Relaxed structures: MgZnO2

In MgZnO2, one O atom in 14 was replaced by N or F. All runs used one cell of 28 atoms, in which the atoms and the lattice relaxed.

N substituting for O in MgZnO2 (R-3m), 1 in 14, spin-polarized, relaxed in PBE (Quantum ESPRESSO):
{"group": "R3", "cell": {"a": 8.067, "c": 14.809}, "sites": [["Mg", "3a", 0, 0, 0.9997], ["Mg", "9b", 0.0478, 0.808, 0.6665], ["Mg", "9b", 0.1425, 0.4288, 0.9999], ["N", "3a", 0, 0, 0.7538], ["O", "3a", 0, 0, 0.2524], ["O", "9b", 0.0459, 0.81, 0.4138], ["O", "9b", 0.0483, 0.8072, 0.9209], ["O", "9b", 0.1393, 0.429, 0.2516], ["O", "9b", 0.1437, 0.4312, 0.7474], ["Zn", "3a", 0, 0, 0.4997], ["Zn", "9b", 0.0471, 0.8094, 0.1665], ["Zn", "9b", 0.1456, 0.4327, 0.4982]]}

F substituting for O in MgZnO2 (R-3m), 1 in 14, relaxed in PBE (Quantum ESPRESSO):
{"group": "R3", "cell": {"a": 8.122, "c": 15.002}, "sites": [["F", "3a", 0, 0, 0.7335], ["Mg", "3a", 0, 0, 0.999], ["Mg", "9b", 0.0486, 0.802, 0.6642], ["Mg", "9b", 0.1424, 0.4305, 0.0013], ["O", "3a", 0, 0, 0.2537], ["O", "9b", 0.0494, 0.808, 0.4145], ["O", "9b", 0.0496, 0.8133, 0.9182], ["O", "9b", 0.1416, 0.4251, 0.7465], ["O", "9b", 0.1468, 0.4297, 0.255], ["Zn", "3a", 0, 0, 0.5005], ["Zn", "9b", 0.042, 0.8074, 0.1662], ["Zn", "9b", 0.128, 0.4118, 0.5053]]}
